Relaxed structures: Sr2Pt3ZnGe4

In Sr2Pt3ZnGe4, one Ge atom in 12 (site 3 of 3) was replaced by Si, In or Sn. All runs used one cell of 30 atoms, in which the atoms and the lattice relaxed.

Sr2Pt3ZnGe4 (C222), relaxed in r2SCAN:
{"group": "C222", "cell": {"a": 6.221, "b": 6.225, "c": 10.2}, "sites": [["Ge", "2c", 0, 0.5, 0.5], ["Ge", "2d", 0, 0, 0.5], ["Ge", "4k", 0.25, 0.25, 0.8674], ["Pt", "2a", 0, 0, 0], ["Pt", "4k", 0.25, 0.25, 0.6199], ["Sr", "4k", 0.25, 0.25, 0.2509], ["Zn", "2b", 0, 0.5, 0]]}

Sr2Pt3ZnGe4 (C222), relaxed in PBEsol:
{"group": "C222", "cell": {"a": 6.174, "b": 6.181, "c": 10.156}, "sites": [["Ge", "2c", 0, 0.5, 0.5], ["Ge", "2d", 0, 0, 0.5], ["Ge", "4k", 0.25, 0.25, 0.8673], ["Pt", "2a", 0, 0, 0], ["Pt", "4k", 0.25, 0.25, 0.6215], ["Sr", "4k", 0.25, 0.25, 0.2507], ["Zn", "2b", 0, 0.5, 0]]}

Si substituting for Ge (site 3 of 3) in Sr2Pt3ZnGe4 (C222), 1 in 12, relaxed in r2SCAN:
30
Lattice="4.4065 4.4022 0 -8.7948 4.3841 0 0 0 10.1631" pbc="T T T"
Pt -4.394 4.39 0.013
Ge -6.603 4.372 1.344
Ge -2.186 4.408 1.344
Ge 2.206 4.399 1.322
Sr -4.399 6.601 2.526
Sr 0.017 6.581 2.526
Sr 0.003 2.198 2.587
Pt -6.591 4.389 3.86
Pt -2.198 4.391 3.86
Pt 2.206 4.399 3.869
Ge -2.198 2.199 5.099
Ge -8.789 4.384 5.089
Ge -4.394 4.39 5.087
Ge 0 4.396 5.089
Ge -6.591 6.581 5.099
Ge -2.191 6.591 5.082
Pt -4.387 6.59 6.317
Pt 0.005 6.593 6.317
Pt 0.003 2.198 6.351
Sr -6.573 4.371 7.623
Sr -2.216 4.41 7.623
Sr 2.206 4.399 7.609
Si 0.003 2.198 8.732
Ge 0.045 6.54 8.863
Ge -4.427 6.642 8.863
Pt 0.019 0.215 10.109
Pt -0.012 4.181 10.109
Zn -2.095 2.209 10.151
Zn 2.101 2.187 10.151
Zn -2.191 6.591 10.157

Si substituting for Ge (site 3 of 3) in Sr2Pt3ZnGe4 (C222), 1 in 12, relaxed in PBEsol:
30
Lattice="4.3734 4.3665 0 -8.7324 4.3521 0 0 0 10.1212" pbc="T T T"
Pt -4.364 4.357 0.012
Ge -6.557 4.34 1.34
Ge -2.17 4.374 1.34
Ge 2.189 4.364 1.317
Sr -4.368 6.548 2.513
Sr 0.014 6.532 2.513
Sr 0.002 2.181 2.575
Pt -6.543 4.354 3.831
Pt -2.185 4.36 3.831
Pt 2.189 4.364 3.832
Ge -2.186 2.181 5.075
Ge -8.728 4.349 5.066
Ge -4.364 4.357 5.069
Ge 0 4.364 5.066
Ge -6.542 6.532 5.075
Ge -2.177 6.54 5.068
Pt 0.002 2.181 6.326
Pt -4.358 6.539 6.312
Pt 0.004 6.541 6.312
Sr -6.528 4.341 7.594
Sr -2.2 4.372 7.594
Sr 2.189 4.364 7.579
Si 0.002 2.181 8.692
Ge 0.046 6.485 8.83
Ge -4.4 6.596 8.83
Pt 0.015 0.195 10.07
Zn -2.077 2.194 10.106
Zn 2.082 2.168 10.106
Pt -0.01 4.167 10.07
Zn -2.177 6.54 10.115

In substituting for Ge (site 3 of 3) in Sr2Pt3ZnGe4 (C222), 1 in 12, relaxed in r2SCAN:
30
Lattice="4.4454 4.4523 0 -8.8317 4.3932 0 0 0 10.2377" pbc="T T T"
Zn -2.497 2.248 0.042
Zn -6.315 6.578 0.042
Pt -0.051 4.803 0.107
Pt -4.315 8.475 0.107
Ge 2.233 4.442 1.297
Ge -6.585 4.419 1.367
Ge -2.227 4.407 1.367
Sr 0.01 2.216 2.505
Sr -4.429 2.224 2.652
Sr -4.383 6.602 2.652
Pt 2.233 4.442 3.843
Pt -6.643 4.425 3.903
Pt -2.169 4.401 3.903
Ge -0.028 0.018 5.107
Ge -2.181 2.179 5.103
Ge 2.201 2.253 5.103
Ge -4.406 4.413 5.106
Ge 0.047 4.415 5.107
Ge -2.183 6.639 5.092
Pt 0.01 2.216 6.34
Pt -4.403 6.639 6.279
Pt 0.036 6.639 6.279
Sr -6.651 4.414 7.618
Sr -2.161 4.412 7.618
Sr 2.233 4.442 7.698
Ge -4.495 2.328 8.755
Ge -4.317 6.497 8.755
In 0.01 2.216 9.148
Pt -4.406 4.413 10.211
Zn -2.183 6.639 10.222

In substituting for Ge (site 3 of 3) in Sr2Pt3ZnGe4 (C222), 1 in 12, relaxed in PBEsol:
30
Lattice="4.4082 4.4132 0 -8.7684 4.3653 0 0 0 10.1982" pbc="T T T"
Zn -2.484 2.243 0.044
Zn -6.268 6.519 0.044
Pt -0.055 4.759 0.102
Pt -4.29 8.417 0.102
Ge 2.212 4.405 1.283
Ge -6.536 4.382 1.371
Ge -2.216 4.38 1.371
Sr 0.008 2.199 2.487
Sr -4.396 2.208 2.642
Sr -4.356 6.554 2.642
Pt 2.212 4.405 3.802
Pt -6.598 4.397 3.874
Pt -2.154 4.365 3.874
Ge -0.031 0.026 5.085
Ge -2.16 2.16 5.085
Ge 2.176 2.237 5.085
Ge -4.376 4.381 5.082
Ge 0.047 4.371 5.085
Ge -2.172 6.588 5.071
Pt -4.378 6.593 6.263
Pt 0.034 6.582 6.263
Pt 0.008 2.199 6.351
Sr -6.607 4.385 7.588
Sr -2.146 4.377 7.588
Sr 2.212 4.405 7.676
Ge -4.469 2.314 8.714
Ge -4.283 6.448 8.714
In 0.008 2.199 9.122
Pt -4.376 4.381 10.176
Zn -2.172 6.588 10.188

Sn substituting for Ge (site 3 of 3) in Sr2Pt3ZnGe4 (C222), 1 in 12, relaxed in r2SCAN:
30
Lattice="4.4425 4.4483 0 -8.8236 4.3869 0 0 0 10.2424" pbc="T T T"
Zn -2.481 2.239 0.047
Zn -6.322 6.575 0.047
Pt -0.017 4.747 0.075
Pt -4.343 8.516 0.075
Ge 2.231 4.438 1.333
Ge -6.591 4.406 1.371
Ge -2.212 4.409 1.371
Sr 0.01 2.214 2.512
Sr -4.42 2.215 2.643
Sr -4.383 6.599 2.643
Pt -6.631 4.41 3.905
Pt -2.172 4.404 3.905
Pt 2.231 4.438 3.867
Ge -0.019 0.019 5.113
Ge -2.18 2.186 5.105
Ge 2.201 2.242 5.105
Ge -4.402 4.407 5.105
Ge 0.039 4.408 5.113
Ge -2.18 6.631 5.1
Pt 0.01 2.214 6.346
Pt -4.4 6.629 6.285
Pt 0.04 6.634 6.285
Sr -6.632 4.405 7.628
Sr -2.172 4.409 7.628
Sr 2.231 4.438 7.697
Ge -4.493 2.299 8.766
Ge -4.311 6.516 8.766
Sn 0.01 2.214 9.104
Pt -4.402 4.407 10.215
Zn -2.18 6.631 10.236

Sn substituting for Ge (site 3 of 3) in Sr2Pt3ZnGe4 (C222), 1 in 12, relaxed in PBEsol:
30
Lattice="4.4068 4.4137 0 -8.7573 4.3575 0 0 0 10.2037" pbc="T T T"
Zn -2.47 2.229 0.047
Zn -6.269 6.523 0.047
Pt -0.025 4.709 0.073
Pt -4.307 8.457 0.073
Ge 2.213 4.404 1.32
Ge -6.539 4.374 1.372
Ge -2.2 4.379 1.372
Sr 0.009 2.197 2.496
Sr -4.385 2.199 2.633
Sr -4.354 6.553 2.633
Pt 2.213 4.404 3.831
Pt -6.585 4.382 3.876
Pt -2.153 4.371 3.876
Ge -0.022 0.024 5.095
Ge -2.159 2.168 5.086
Ge 2.177 2.227 5.086
Ge -4.369 4.376 5.081
Ge 0.041 4.371 5.095
Ge -2.166 6.583 5.079
Pt -4.372 6.583 6.27
Pt 0.04 6.584 6.27
Pt 0.009 2.197 6.353
Sr -6.584 4.377 7.6
Sr -2.154 4.376 7.6
Sr 2.213 4.404 7.675
Ge -4.465 2.287 8.726
Ge -4.273 6.466 8.726
Sn 0.009 2.197 9.081
Pt -4.369 4.376 10.181
Zn -2.166 6.583 10.2
